Relaxed structures: Ca5S4Se

Films of Ca5S4Se with (010) faces were cut to different thicknesses. Each has the bulk's composition, and bare surfaces. Indices refer to the conventional cell of the ordered crystal (C2/m). On the cubic axes of the simpler crystal in which S and Se aren't told apart, (010) is of the type {110}. The in-plane lattice was held at the bulk's, and all atoms relaxed.

The (010) surface of Ca5S4Se (C2/m), 4.0 Å film, relaxed in HSE06 (VASP):
20
Lattice="12.2008 0 0 -2.7145 9.5868 0 0 0 15.0074" pbc="T T F"
Se 6.1 0 6.197
S 0.642 1.952 6.532
S 7.476 3.882 6.533
S 2.01 5.704 6.533
S 8.844 7.635 6.532
Ca 3.323 0.989 6.728
Ca 6.163 8.598 6.728
Ca 4.743 4.793 6.8
Ca 10.16 2.898 6.877
Ca -0.674 6.688 6.877
Ca 6.784 1.895 8.131
Ca 2.702 7.692 8.131
Ca 0 0 8.207
Ca 1.42 3.804 8.279
Ca 8.066 5.783 8.279
S 9.468 0.911 8.474
S 4.101 2.841 8.475
S 5.385 6.746 8.475
S 0.018 8.676 8.474
Se -1.357 4.793 8.81

The (010) surface of Ca5S4Se (C2/m), 4.0 Å film, relaxed in PBEsol (VASP):
20
Lattice="12.0633 0 0 -2.6839 9.4797 0 0 0 15.0074" pbc="T T F"
Se 6.032 0 6.21
S 0.634 1.93 6.544
S 7.391 3.84 6.542
S 1.988 5.64 6.542
S 8.746 7.55 6.544
Ca 3.284 0.978 6.719
Ca 6.095 8.502 6.719
Ca 4.69 4.74 6.784
Ca 10.045 2.866 6.866
Ca -0.666 6.613 6.866
Ca 6.708 1.873 8.142
Ca 2.672 7.606 8.142
Ca 0 0 8.223
Ca 1.406 3.762 8.289
Ca 7.974 5.718 8.289
S 9.362 0.9 8.466
S 4.056 2.81 8.463
S 5.323 6.67 8.463
S 0.018 8.58 8.466
Se -1.342 4.74 8.798

The (010) surface of Ca5S4Se (C2/m), 4.0 Å film, relaxed in r2SCAN (VASP):
20
Lattice="12.203 0 0 -2.715 9.5887 0 0 0 15.0074" pbc="T T F"
Se 6.102 0 6.206
S 0.642 1.951 6.535
S 7.477 3.883 6.535
S 2.011 5.706 6.535
S 8.846 7.638 6.535
Ca 3.324 0.989 6.719
Ca 6.164 8.6 6.719
Ca 4.744 4.794 6.786
Ca 10.162 2.899 6.864
Ca -0.674 6.69 6.864
Ca 6.785 1.896 8.143
Ca 2.703 7.693 8.143
Ca 0 0 8.221
Ca 1.42 3.805 8.288
Ca 8.068 5.783 8.288
S 9.47 0.912 8.473
S 4.102 2.844 8.472
S 5.387 6.745 8.472
S 0.018 8.677 8.473
Se -1.357 4.794 8.802

The (010) surface of Ca5S4Se (C2/m), 6.0 Å film, relaxed in HSE06 (VASP):
30
Lattice="12.2008 0 0 -2.7145 9.5868 0 0 0 17.0147" pbc="T T F"
Se 6.1 0 6.352
S 0.646 1.913 6.502
S 7.439 3.854 6.512
S 2.047 5.733 6.512
S 8.84 7.674 6.502
Ca 3.301 1.004 6.63
Ca 10.117 2.829 6.599
Ca 4.743 4.793 6.638
Ca -0.631 6.758 6.599
Ca 6.185 8.583 6.63
Ca 0 0 8.507
S 9.481 0.938 8.507
Ca 6.782 1.949 8.507
S 4.063 2.875 8.507
Ca 1.375 3.824 8.507
Se -1.357 4.793 8.507
Ca 8.112 5.763 8.507
S 5.423 6.711 8.507
Ca 2.704 7.637 8.507
S 0.005 8.648 8.507
Ca 3.301 1.004 10.385
Ca 10.117 2.829 10.416
Ca 4.743 4.793 10.376
Ca -0.631 6.758 10.416
Ca 6.185 8.583 10.385
S 0.646 1.913 10.513
S 7.439 3.854 10.503
S 2.047 5.733 10.503
S 8.84 7.674 10.513
Se 6.1 0 10.663

The (010) surface of Ca5S4Se (C2/m), 6.0 Å film, relaxed in PBEsol (VASP):
30
Lattice="12.0633 0 0 -2.6839 9.4797 0 0 0 17.0147" pbc="T T F"
Se 6.032 0 6.367
S 0.635 1.894 6.52
S 7.354 3.811 6.53
S 2.025 5.669 6.53
S 8.745 7.586 6.52
Ca 3.263 0.994 6.641
Ca 10.001 2.795 6.61
Ca -0.622 6.684 6.61
Ca 6.116 8.485 6.641
Ca 4.69 4.74 6.65
Ca 0 0 8.507
S 9.373 0.926 8.507
Ca 6.706 1.927 8.507
S 4.019 2.842 8.507
Ca 1.361 3.781 8.507
Se -1.342 4.74 8.507
Ca 8.019 5.699 8.507
S 5.36 6.637 8.507
Ca 2.673 7.553 8.507
S 0.006 8.554 8.507
Ca 3.263 0.994 10.373
Ca 10.001 2.795 10.405
Ca 4.69 4.74 10.365
Ca -0.622 6.684 10.405
Ca 6.116 8.485 10.373
S 0.635 1.894 10.494
S 7.354 3.811 10.485
S 2.025 5.669 10.485
S 8.745 7.586 10.494
Se 6.032 0 10.648

The (010) surface of Ca5S4Se (C2/m), 6.0 Å film, relaxed in r2SCAN (VASP):
30
Lattice="12.203 0 0 -2.715 9.5887 0 0 0 17.0147" pbc="T T F"
Se 6.102 0 6.353
S 0.646 1.913 6.502
S 7.441 3.856 6.512
S 2.047 5.733 6.512
S 8.842 7.675 6.502
Ca 3.304 1.003 6.623
Ca 10.12 2.83 6.592
Ca 4.744 4.794 6.631
Ca -0.632 6.759 6.592
Ca 6.184 8.586 6.623
Ca 0 0 8.507
S 9.483 0.939 8.507
Ca 6.784 1.95 8.507
S 4.065 2.876 8.507
Ca 1.375 3.824 8.507
Se -1.357 4.794 8.507
Ca 8.113 5.765 8.507
S 5.423 6.713 8.507
Ca 2.704 7.639 8.507
S 0.005 8.65 8.507
Ca 3.304 1.003 10.391
Ca 10.12 2.83 10.423
Ca 4.744 4.794 10.384
Ca -0.632 6.759 10.423
Ca 6.184 8.586 10.391
S 0.646 1.913 10.513
S 7.441 3.856 10.503
S 2.047 5.733 10.503
S 8.842 7.675 10.513
Se 6.102 0 10.662

The (010) surface of Ca5S4Se (C2/m), 8.0 Å film, relaxed in HSE06 (VASP):
40
Lattice="12.2008 0 0 -2.7145 9.5868 0 0 0 19.0221" pbc="T T F"
Se 6.1 0 6.29
S 0.657 1.909 6.494
S 7.457 3.868 6.471
S 2.029 5.719 6.471
S 8.829 7.677 6.494
Ca 3.322 0.987 6.692
Ca 10.145 2.834 6.658
Ca 4.743 4.793 6.678
Ca -0.659 6.752 6.658
Ca 6.165 8.599 6.692
Ca 6.793 1.959 8.311
Ca 1.386 3.818 8.35
Ca 8.1 5.768 8.35
Ca 2.693 7.627 8.311
Ca 0 0 8.368
S 9.49 0.951 8.492
S 4.072 2.882 8.484
Se -1.357 4.793 8.536
S 5.415 6.705 8.484
S -0.003 8.636 8.492
Se 6.1 0 10.486
S 0.672 1.911 10.538
S 7.454 3.842 10.531
S 2.032 5.744 10.531
S 8.815 7.675 10.538
Ca 3.357 0.975 10.672
Ca 10.151 2.834 10.711
Ca 4.743 4.793 10.654
Ca -0.664 6.753 10.711
Ca 6.129 8.612 10.672
Ca 0 0 12.344
Ca 1.421 3.806 12.33
Ca 8.065 5.781 12.33
Ca 6.799 1.959 12.364
Ca 2.688 7.628 12.364
S 4.086 2.884 12.529
S 5.4 6.703 12.529
S 9.487 0.925 12.551
S -0.001 8.661 12.551
Se -1.357 4.793 12.733

The (010) surface of Ca5S4Se (C2/m), 8.0 Å film, relaxed in PBEsol (VASP):
40
Lattice="12.0633 0 0 -2.6839 9.4797 0 0 0 19.0221" pbc="T T F"
Se 6.032 0 6.327
S 0.647 1.889 6.528
S 7.373 3.827 6.504
S 2.007 5.653 6.504
S 8.733 7.591 6.528
Ca 3.284 0.977 6.714
Ca 10.029 2.802 6.678
Ca 4.69 4.74 6.699
Ca -0.649 6.678 6.678
Ca 6.096 8.503 6.714
Ca 6.718 1.94 8.336
Ca 2.661 7.54 8.336
Ca 0 0 8.393
Ca 1.372 3.775 8.376
Ca 8.008 5.705 8.376
S 9.382 0.941 8.508
S 4.028 2.849 8.499
Se -1.342 4.74 8.547
S 5.352 6.631 8.499
S -0.003 8.539 8.508
Se 6.032 0 10.475
S 0.662 1.891 10.523
S 7.371 3.799 10.514
S 2.009 5.68 10.514
S 8.718 7.589 10.523
Ca 3.318 0.965 10.646
Ca 4.69 4.74 10.629
Ca 6.061 8.514 10.646
Ca 10.035 2.8 10.686
Ca -0.655 6.68 10.686
Ca 0 0 12.323
Ca 6.724 1.938 12.344
Ca 1.406 3.763 12.308
Ca 7.973 5.717 12.308
Ca 2.655 7.542 12.344
S 9.38 0.913 12.518
S 4.043 2.851 12.494
S 5.336 6.629 12.494
S -0.001 8.567 12.518
Se -1.342 4.74 12.696

The (010) surface of Ca5S4Se (C2/m), 8.0 Å film, relaxed in r2SCAN (VASP):
40
Lattice="12.203 0 0 -2.715 9.5887 0 0 0 19.0221" pbc="T T F"
Se 6.102 0 6.298
S 0.657 1.91 6.496
S 7.458 3.869 6.475
S 2.03 5.719 6.475
S 8.831 7.679 6.496
Ca 3.323 0.988 6.685
Ca 10.146 2.835 6.65
Ca 4.744 4.794 6.672
Ca -0.658 6.754 6.65
Ca 6.165 8.601 6.685
Ca 6.795 1.96 8.321
Ca 2.693 7.628 8.321
Ca 0 0 8.375
Ca 1.386 3.818 8.359
Ca 8.102 5.77 8.359
S 9.491 0.951 8.494
S 4.073 2.882 8.486
Se -1.357 4.794 8.533
S 5.415 6.707 8.486
S -0.003 8.638 8.494
Se 6.102 0 10.489
S 0.671 1.912 10.536
S 7.456 3.843 10.529
S 2.032 5.745 10.529
S 8.817 7.677 10.536
Ca 4.744 4.794 10.647
Ca 3.358 0.976 10.663
Ca 10.152 2.834 10.701
Ca -0.664 6.755 10.701
Ca 6.13 8.613 10.663
Ca 1.421 3.807 12.338
Ca 8.067 5.782 12.338
Ca 0 0 12.35
Ca 6.801 1.959 12.372
Ca 2.687 7.629 12.372
S 9.489 0.925 12.547
S 4.087 2.885 12.526
S 5.401 6.704 12.526
S -0.001 8.664 12.547
Se -1.357 4.794 12.725
